Relaxed structures: Bi2GeO5

In Bi2GeO5, every Bi atom was replaced by As, Y or Sb. Each began in the structure of Bi2GeO5, and the atoms and the lattice relaxed within its symmetry.

Bi2GeO5 (Cmc21), relaxed in SG4 (VASP):
{"group": "Cmc2_1", "cell": {"a": 15.653, "b": 5.502, "c": 5.352}, "sites": [["Bi", "8b", 0.1683, 0.2232, 0.0046], ["Ge", "4a", 0, 0.3143, 0.5307], ["O", "4a", 0, 0.4049, 0.2065], ["O", "8b", 0.0974, 0.1737, 0.5858], ["O", "8b", 0.2494, 0.4929, 0.7723]]}

As2GeO5 (Cmc21), unstable to distortion according to a learned potential, relaxed in PBEsol (our DFT code) (doubtful: two programs disagree under PBEsol):
{"group": "Cmc2_1", "cell": {"a": 16.911, "b": 5.066, "c": 5.281}, "sites": [["As", "8b", 0.1566, 0.1445, 0.5046], ["Ge", "4a", 0, 0.3023, 0.0097], ["O", "4a", 0, 0.4009, 0.6891], ["O", "8b", 0.0855, 0.1287, 0.0914], ["O", "8b", 0.2128, 0.0521, 0.7861]]}

As2GeO5 (Cmc21), unstable to distortion according to a learned potential, relaxed in SG4 (VASP):
{"group": "Cmc2_1", "cell": {"a": 17.079, "b": 5.075, "c": 5.294}, "sites": [["As", "8b", 0.155, 0.1437, 0.5034], ["Ge", "4a", 0, 0.3028, 0.0114], ["O", "4a", 0, 0.404, 0.6933], ["O", "8b", 0.0846, 0.1287, 0.0908], ["O", "8b", 0.211, 0.0526, 0.7847]]}

Y2GeO5 (Cmc21), relaxed in PBEsol (our DFT code):
{"group": "Cmc2_1", "cell": {"a": 14.803, "b": 5.445, "c": 5.247}, "sites": [["Ge", "4a", 0, 0.3049, 0.5244], ["O", "4a", 0, 0.3906, 0.1825], ["O", "8b", 0.098, 0.1533, 0.6038], ["O", "8b", 0.2346, 0.4966, 0.2652], ["Y", "8b", 0.1758, 0.2152, 0.009]]}

Y2GeO5 (Cmc21), relaxed in SG4 (VASP):
{"group": "Cmc2_1", "cell": {"a": 14.807, "b": 5.445, "c": 5.246}, "sites": [["Ge", "4a", 0, 0.3047, 0.5244], ["O", "4a", 0, 0.3914, 0.1832], ["O", "8b", 0.0979, 0.1534, 0.6029], ["O", "8b", 0.2345, 0.4966, 0.2654], ["Y", "8b", 0.1759, 0.2151, 0.0092]]}

Sb2GeO5 (Cmc21), relaxed in SG4 (VASP):
{"group": "Cmc2_1", "cell": {"a": 15.915, "b": 5.233, "c": 5.357}, "sites": [["Ge", "4a", 0, 0.3058, 0.0425], ["O", "4a", 0, 0.4125, 0.729], ["O", "8b", 0.0925, 0.1348, 0.1005], ["O", "8b", 0.2324, 0.0601, 0.7779], ["Sb", "8b", 0.1659, 0.2072, 0.4673]]}

Y2GeO5 (Cmc21), held on the lattice of Bi2GeO5, relaxed in r2SCAN (our DFT code):
{"group": "Cmc2_1", "cell": {"a": 15.722, "b": 5.519, "c": 5.401}, "sites": [["Ge", "4a", 0, 0.301, 0.5594], ["O", "4a", 0, 0.4208, 0.2455], ["O", "8b", 0.0936, 0.1447, 0.6188], ["O", "8b", 0.2365, 0.4961, 0.2346], ["Y", "8b", 0.179, 0.2122, 0.9755]]}

Y2GeO5 (Cmc21), held on the lattice of Bi2GeO5, relaxed in PBEsol (our DFT code):
{"group": "Cmc2_1", "cell": {"a": 15.656, "b": 5.506, "c": 5.356}, "sites": [["Ge", "4a", 0, 0.3004, 0.5567], ["O", "4a", 0, 0.4125, 0.2344], ["O", "8b", 0.0945, 0.1445, 0.6202], ["O", "8b", 0.2366, 0.4964, 0.2371], ["Y", "8b", 0.1791, 0.2122, 0.9786]]}

Y2GeO5 (Cmc21), held on the lattice of Bi2GeO5, relaxed in SG4 (VASP):
{"group": "Cmc2_1", "cell": {"a": 15.653, "b": 5.502, "c": 5.352}, "sites": [["Ge", "4a", 0, 0.3005, 0.5566], ["O", "4a", 0, 0.4129, 0.2347], ["O", "8b", 0.0945, 0.145, 0.6198], ["O", "8b", 0.2366, 0.4963, 0.2372], ["Y", "8b", 0.1791, 0.2124, 0.9787]]}
